TiNbCo6 (Fm-3m)

The starting structure is that of TiCo3 (Pm-3m), with 1/2 of the Ti replaced by Nb in one ordered arrangement.

How was it computed?
The geometry is from r2SCAN (VASP, 450 eV cutoff) under symmetry constraints. Single-point runs followed with the hybrid HSE06 (VASP). Values from PBEsol (VASP) follow a separate relaxation.

Computing times, on virtual CPUs of a shared Intel Xeon server
Method | k-points | One run
r2SCAN (VASP) | 9×9×9 | not given
r2SCAN (GPAW) | 9×9×9 | 4.9 min on 8 CPUs
PBEsol (VASP) | 9×9×9 | not given
TPSS (VASP) | 9×9×9 | not given
HSE06 (VASP) | 8×8×8 | not given
RPA@r2SCAN (VASP) | n/a | not given
One run is the wall time to compute the 8-atom cell from scratch, at fixed geometry with those k-points, plus any analysis of its bands, orbitals and charges, which differs between methods. HSE06 (VASP) takes its exact exchange from every second k-point along each axis. The RPA's time for a cell covers about twenty starts of its program, on the primitive cell and several k-meshes, which count as one run.

The properties listed below are for a state with no moment on Co. HSE06 tends to make a metal's bands too wide and its moments too large, so a GGA is often nearer to measurement. The density of states is a broadened average over interpolated bands, and can be 20% or more from the value at the Fermi level itself.

What does the calculation predict?
Property | r2SCAN | HSE06 | PBEsol
Formation energy (eV/atom) | −0.050 | n/a | −0.251
Volume per atom (Å³) | 11.40 | n/a | 11.23
Bulk modulus (GPa) | 247 | n/a | 251
Density of states at E_F (states/eV per atom) | 0.81 | 0.22 | 1.16
Shear modulus (GPa) | 138 | n/a | 135
Debye temperature from elasticity (K) | 576 | n/a | 568

It has no band gap in r2SCAN, and the states at the Fermi level are mainly Co d. It has none in HSE06 either. VdW-DF2 in the program VASP disagrees on the volume per atom, giving 12.45 Å³.

What is known of its stability?
At 0 K, the machine-learned potential PET-OMat-S finds no imaginary vibration in a supercell of 64 atoms. The RPA's numerical error is about 5 meV per atom in a crystal with a clear gap and 15 in one without, or at times three times that, so it doesn't resolve smaller differences. Its formation energies count from magnetic elements whose own energies can be 0.1 to 0.2 eV per atom off. In RPA@r2SCAN (VASP), at the r2SCAN geometry, this crystal's formation energy from the elements is −0.112 eV/atom.

Where are the atoms?
The crystal is cubic (Fm-3m). Its primitive cell in extended XYZ format, in Å:
8
Lattice="0 3.5726 3.5726 3.5726 0 3.5726 3.5726 3.5726 0" pbc="T T T"
Ti 3.573 3.573 3.573
Co 1.786 1.786 0
Co 1.786 0 1.786
Co 0 1.786 1.786
Co 1.786 1.786 3.573
Co 1.786 3.573 1.786
Co 3.573 1.786 1.786
Nb 0 0 0